Relaxed structures: YPd6Ga4

One point defect at a time was put into YPd6Ga4: Ga vacancy (9-fold site); Y-on-Pd antisite (4-fold site). The perfect cell has 33 atoms. Its lattice was held, and the atoms relaxed.

YPd6Ga4 (P-6m2), relaxed in r2SCAN:
{"group": "P-6m2", "cell": {"a": 7.312, "c": 3.849}, "sites": [["Ga", "1c", "1/3", "2/3", 0], ["Ga", "3k", 0.397, 0.1985, 0.5], ["Pd", "3j", 0.5334, 0.0668, 0], ["Pd", "3k", 0.1979, 0.3958, 0.5], ["Y", "1a", 0, 0, 0]]}

YPd6Ga4 (P-6m2), relaxed in PBEsol:
{"group": "P-6m2", "cell": {"a": 7.269, "c": 3.822}, "sites": [["Ga", "1e", "2/3", "1/3", 0], ["Ga", "3k", 0.198, 0.3961, 0.5], ["Pd", "3j", 0.0668, 0.5334, 0], ["Pd", "3k", 0.3964, 0.1982, 0.5], ["Y", "1a", 0, 0, 0]]}

A neutral Ga vacancy (9-fold site) in YPd6Ga4 (P-6m2), 33-atom cell, relaxed in r2SCAN:
{"group": "R32", "cell": {"a": 12.664, "c": 11.548}, "sites": [["Ga", "6c", 0, 0, 0.3269], ["Ga", "9e", 0, 0.5321, 0.5], ["Ga", "18f", 0.0002, 0.5323, 0.8306], ["Pd", "9d", 0, 0.801, 0], ["Pd", "9e", 0, 0.1348, 0.5], ["Pd", "18f", 0.0005, 0.1332, 0.845], ["Pd", "18f", 0.0023, 0.8027, 0.3316], ["Y", "9d", 0, 0.3371, 0]]}

A neutral Ga vacancy (9-fold site) in YPd6Ga4 (P-6m2), 33-atom cell, relaxed in PBEsol:
{"group": "R32", "cell": {"a": 12.591, "c": 11.467}, "sites": [["Ga", "6c", 0, 0, 0.3256], ["Ga", "9e", 0, 0.5311, 0.5], ["Ga", "18f", 0, 0.5317, 0.1694], ["Pd", "9d", 0, 0.8007, 0], ["Pd", "9e", 0, 0.1339, 0.5], ["Pd", "18f", 0.0003, 0.132, 0.8474], ["Pd", "18f", 0.0024, 0.8029, 0.3313], ["Y", "9d", 0, 0.3377, 0]]}

A neutral Y-on-Pd antisite (4-fold site) in YPd6Ga4 (P-6m2), 33-atom cell, relaxed in r2SCAN:
33
Lattice="3.6558 -6.332 3.8492 3.6558 6.332 3.8492 -7.3116 0 3.8492" pbc="T T T"
Y 3.625 -6.314 3.849
Pd -1.491 -3.36 3.849
Ga -3.71 -2.079 3.849
Y -0.142 0.157 3.795
Pd -3.659 0.417 3.819
Pd 2.318 2.972 3.795
Pd 1.46 -3.336 3.862
Pd 3.672 0.386 3.883
Ga 0.179 4.098 4.024
Ga -1.526 -5.13 5.745
Ga 1.476 -5.031 5.732
Pd -3.675 -3.887 5.713
Pd -2.162 -1.184 5.68
Ga -3.589 3.856 5.737
Pd -1.464 5.078 5.705
Pd 3.702 -3.818 5.758
Ga -0.177 -2.628 5.795
Pd -5.13 -1.271 5.842
Y 2.262 -1.306 5.774
Pd 5.157 -1.297 5.79
Ga -5.134 1.18 5.811
Ga 5.095 1.237 5.815
Ga -2.275 1.314 5.774
Ga 2.187 1.468 5.753
Ga 3.68 3.887 5.803
Pd 1.529 5.126 5.835
Pd -0.056 2.464 5.867
Ga -3.459 -2.204 7.524
Pd 1.501 -3.373 7.664
Pd 3.619 0.404 7.685
Pd -2.19 2.96 7.728
Pd -1.414 -3.493 7.752
Y -0.207 0.044 7.752

A neutral Y-on-Pd antisite (4-fold site) in YPd6Ga4 (P-6m2), 33-atom cell, relaxed in PBEsol:
33
Lattice="3.6347 -6.2956 3.8225 3.6347 6.2956 3.8225 -7.2695 0 3.8225" pbc="T T T"
Y 3.606 -6.279 3.822
Pd -1.478 -3.344 3.822
Pd 1.457 -3.319 3.836
Ga -3.682 -2.071 3.822
Y -0.142 0.149 3.772
Pd -3.639 0.414 3.795
Pd 2.302 2.958 3.763
Pd 3.654 0.386 3.855
Ga 0.168 4.078 3.984
Pd -2.147 -1.18 5.645
Ga -1.522 -5.103 5.707
Ga 1.472 -5.012 5.693
Pd -3.651 -3.855 5.676
Pd 3.673 -3.787 5.719
Y 2.234 -1.29 5.734
Pd 5.116 -1.288 5.749
Ga -2.253 1.301 5.734
Ga 2.179 1.455 5.708
Ga -3.572 3.845 5.695
Pd -1.451 5.045 5.67
Ga -0.17 -2.615 5.759
Pd -5.094 -1.266 5.797
Ga -5.116 1.171 5.773
Ga 5.077 1.231 5.774
Pd -0.051 2.449 5.822
Ga 3.658 3.87 5.761
Pd 1.513 5.09 5.791
Ga -3.448 -2.185 7.483
Pd 1.493 -3.358 7.612
Pd 3.603 0.398 7.631
Pd -1.41 -3.473 7.704
Y -0.2 0.048 7.696
Pd -2.178 2.945 7.672
